Relaxed structures: Sn4SiGe5

The amount of N in Sn4SiGe5 was varied, by putting it in place of one Ge atom (next to 3 Ge and 1 Sn) in cells of 30 and 10 atoms. In each cell the atoms and the lattice relaxed.

Sn4SiGe5 (R3m), relaxed in PBEsol (VASP):
{"group": "R3m", "cell": {"a": 4.226, "c": 52.585}, "sites": [["Ge", "3a", 0, 0, 0.2523], ["Ge", "3a", 0, 0, 0.4011], ["Ge", "3a", 0, 0, 0.4478], ["Ge", "3a", 0, 0, 0.795], ["Ge", "3a", 0, 0, 0.9994], ["Si", "3a", 0, 0, 0.6531], ["Sn", "3a", 0, 0, 0.05], ["Sn", "3a", 0, 0, 0.2024], ["Sn", "3a", 0, 0, 0.6036], ["Sn", "3a", 0, 0, 0.8452]]}

Sn4SiGe5 (R3m), relaxed in rev-vdW-DF2 (CP2K):
{"group": "R3m", "cell": {"a": 4.32, "c": 53.57}, "sites": [["Ge", "3a", 0, 0, 0.0007], ["Ge", "3a", 0, 0, 0.2048], ["Ge", "3a", 0, 0, 0.5522], ["Ge", "3a", 0, 0, 0.5991], ["Ge", "3a", 0, 0, 0.7476], ["Si", "3a", 0, 0, 0.3471], ["Sn", "3a", 0, 0, 0.1543], ["Sn", "3a", 0, 0, 0.3964], ["Sn", "3a", 0, 0, 0.7978], ["Sn", "3a", 0, 0, 0.95]]}

N substituting for Ge (next to 3 Ge and 1 Sn) in Sn4SiGe5 (R3m), 6.67% N, relaxed in r2SCAN (VASP):
30
Lattice="-6.307 -3.6414 0.0006 -0.0011 -7.2808 0.0003 2.101 1.213 17.3163" pbc="T T T"
Ge -4.189 -7.29 0.012
Ge 0 -7.263 0.012
Sn -4.183 -7.294 2.679
Sn -0.001 -7.256 2.678
Sn -2.124 -3.653 2.66
Ge -4.242 -4.876 3.623
Ge -0.003 -4.805 3.622
Ge -2.061 -1.241 3.622
Ge -4.455 -4.999 6.082
Ge -0.003 -4.559 6.08
Ge -1.848 -1.363 6.08
N -0.005 -2.429 6.632
Ge -4.205 -9.705 6.676
Ge -2.1 -6.069 6.675
Sn -0.005 -2.43 8.857
Sn -4.208 -9.707 9.288
Sn -2.103 -6.071 9.288
Sn -4.301 -7.225 10.415
Sn -2.014 -3.589 10.414
Sn 0.001 -0.111 10.414
Ge -4.237 -7.261 13.045
Ge -2.08 -3.628 13.044
Ge 0.002 -0.037 13.044
Sn -2.121 -8.487 13.992
Sn -0.003 -4.873 13.992
Sn -4.191 -4.846 14.018
Si -2.114 -8.489 16.6
Si -0.002 -4.866 16.6
Si -4.195 -4.849 16.638
Ge -0.016 -2.436 17.303

N substituting for Ge (next to 3 Ge and 1 Sn) in Sn4SiGe5 (R3m), 6.67% N, relaxed in PBEsol (VASP):
30
Lattice="-6.2691 -3.6195 0.0013 -0.0016 -7.2361 0.0006 2.087 1.2049 17.3387" pbc="T T T"
Ge -4.163 -7.245 0.017
Ge 0 -7.217 0.016
Sn -4.16 -7.247 2.676
Sn 0 -7.213 2.675
Sn -2.111 -3.631 2.654
Ge -4.211 -4.843 3.634
Ge -0.004 -4.779 3.628
Ge -2.052 -1.232 3.628
Ge -4.442 -4.977 6.088
Ge -0.007 -4.516 6.082
Ge -1.826 -1.366 6.082
N -0.009 -2.417 6.603
Ge -4.183 -9.644 6.662
Ge -2.088 -6.035 6.662
Sn -0.014 -2.42 8.824
Sn -4.184 -9.642 9.284
Sn -2.086 -6.037 9.284
Sn -4.294 -7.164 10.446
Sn -1.99 -3.561 10.447
Sn 0.007 -0.135 10.445
Ge -4.212 -7.215 13.072
Ge -2.07 -3.607 13.073
Ge 0.003 -0.038 13.071
Sn -2.11 -8.434 14.031
Sn -0.003 -4.845 14.03
Sn -4.165 -4.816 14.063
Si -2.103 -8.437 16.632
Si -0.002 -4.837 16.631
Si -4.171 -4.82 16.676
Ge -0.017 -2.421 17.326

N substituting for Ge (next to 3 Ge and 1 Sn) in Sn4SiGe5 (R3m), 6.67% N, relaxed in rev-vdW-DF2 (CP2K):
30
Lattice="-6.4198 -3.7065 0.003 -0.0014 -7.4106 0.0015 2.1337 1.2319 17.6448" pbc="T T T"
Ge -6.42 -11.095 0.012
Ge -4.261 -7.421 0.011
Sn -4.259 -7.423 2.728
Sn -0.001 -7.386 2.726
Sn -2.164 -3.72 2.706
Ge -4.322 -4.965 3.695
Ge -0.005 -4.885 3.689
Ge -2.094 -1.266 3.689
Ge -4.578 -5.113 6.206
Ge -0.006 -4.593 6.2
Ge -1.842 -1.414 6.2
Ge -4.282 -9.878 6.776
Ge -2.138 -6.178 6.775
N -0.007 -2.474 6.754
Sn -0.015 -2.479 9.054
Sn -4.285 -9.88 9.449
Sn -2.142 -6.18 9.447
Sn -4.363 -7.363 10.615
Sn -2.073 -3.667 10.619
Sn 0.001 -0.096 10.612
Ge -4.318 -7.39 13.309
Ge -2.121 -3.694 13.311
Ge 0 -0.042 13.306
Sn -2.163 -8.638 14.273
Sn -0.005 -4.963 14.272
Sn -4.269 -4.935 14.308
Si -2.157 -8.643 16.913
Si -0.006 -4.955 16.911
Si -4.275 -4.938 16.962
Ge -0.024 -2.484 17.627

N substituting for Ge (next to 3 Ge and 1 Sn) in Sn4SiGe5 (R3m), 20% N, relaxed in r2SCAN (VASP):
10
Lattice="2.1166 3.6585 -0.0716 -2.1293 3.6658 -0.0439 -0.1087 -2.7107 16.4093" pbc="T T T"
Ge -0.005 0.082 0.1
Sn -0.017 0.156 2.772
Ge -0.027 2.62 3.629
Ge 0.251 2.353 6.061
N -0.281 5.204 6.236
Sn -0.186 4.204 8.063
Sn -0.154 -0.58 9.607
Ge -0.133 -0.219 12.212
Sn -0.134 2.241 13.125
Si -0.124 2.241 15.739

N substituting for Ge (next to 3 Ge and 1 Sn) in Sn4SiGe5 (R3m), 20% N, relaxed in PBEsol (VASP):
10
Lattice="2.0736 3.6441 -0.0624 -2.0998 3.6593 -0.0419 -0.074 -2.6772 16.4236" pbc="T T T"
Ge -0.022 0.084 0.099
Sn -0.036 0.159 2.763
Ge -0.055 2.603 3.648
Ge 0.208 2.301 6.077
N -0.229 5.188 6.232
Sn -0.119 4.2 8.063
Sn -0.094 -0.602 9.638
Ge -0.114 -0.135 12.219
Sn -0.125 2.302 13.158
Si -0.111 2.271 15.764

N substituting for Ge (next to 3 Ge and 1 Sn) in Sn4SiGe5 (R3m), 20% N, relaxed in rev-vdW-DF2 (CP2K):
10
Lattice="2.1391 3.7347 -0.0578 -2.1543 3.7436 -0.0258 -0.123 -2.6905 16.7738" pbc="T T T"
Ge -0.01 0.084 0.077
Sn -0.005 0.143 2.803
Ge -0.014 2.646 3.694
Ge 0.199 2.368 6.205
N -0.312 5.298 6.43
Sn -0.151 4.381 8.332
Sn -0.124 -0.544 9.845
Ge -0.164 -0.097 12.497
Sn -0.166 2.402 13.443
Si -0.144 2.373 16.089
